Cubic Pb6MoO8 from first principles

This crystal was derived from Ca6MoO8 (Fm-3m) by replacing Ca by Pb.

The geometry is from PBEsol (our DFT code, 420 eV cutoff) under symmetry constraints. Values from the machine-learned potential PET-OMat-S and r2SCAN (our DFT code) follow a separate relaxation.

Computing times, on virtual CPUs of a shared Intel Xeon server
Method | k-points | One run
PBEsol (our DFT code) | 6×6×6 | 55 s on 1 CPU
r2SCAN (our DFT code) | 6×6×6 | 43 s on 1 CPU
mBEEF (VASP) | 6×6×6 | not given
HSE12s (our DFT code) | 6×6×6 | 52 s on 12 CPUs
HSE06 (VASP) | 4×4×4 | not given
PET-OMat-S | n/a | under 1 s on 1 CPU
One run is the wall time to compute the 15-atom cell from scratch, at fixed geometry with those k-points, plus any analysis of its bands, orbitals and charges, which differs between methods.

A machine-learned potential finds that this structure, once disturbed, distorts and gains at least 68 meV per atom. The density of states is a broadened average over interpolated bands, and can be 20% or more from the value at the Fermi level itself. A review of the runs doubts the density of states, as the average over energy may be far from the value at the Fermi level itself, and can even change the other way.

Formation energy (eV/atom): PBEsol gives −1.145, r2SCAN gives −1.208
Volume per atom (Å³): PBEsol gives 17.84, PET-OMat-S gives 18.32, r2SCAN gives 18.23
Bulk modulus (GPa): PBEsol gives 84, PET-OMat-S gives 85, r2SCAN gives 83
Density of states within 0.4 eV of E_F (states/eV per atom): PBEsol gives 0.42, r2SCAN gives 0.41

It has no band gap in PBEsol, and the states at the Fermi level are mainly Pb p and Mo d. It has none in HSE12s either. The hybrid HSE12s in our DFT code disagrees on the density of states within 0.4 eV of E_F, giving 0.22 states/eV per atom. The hybrid HSE06 in our DFT code has no result, as its electronic state failed the program's own checks.

At 0 K, PBEsol finds it unstable, with imaginary vibration at the zone centre (down to 166i cm⁻¹).

The crystal is cubic (Fm-3m). Its primitive cell in fractional coordinates:
a, b, c = 7.234, 7.234, 7.234 Å; α, β, γ = 60°, 60°, 60°
O 0.25 0.25 0.25
O 0.75 0.75 0.75
O 0.8096 0.1904 0.1904
O 0.1904 0.8096 0.8096
O 0.1904 0.8096 0.1904
O 0.8096 0.1904 0.8096
O 0.1904 0.1904 0.8096
O 0.8096 0.8096 0.1904
Pb 0.5 0 0
Pb 0.5 0 0.5
Pb 0 0.5 0.5
Pb 0 0.5 0
Pb 0.5 0.5 0
Pb 0 0 0.5
Mo 0 0 0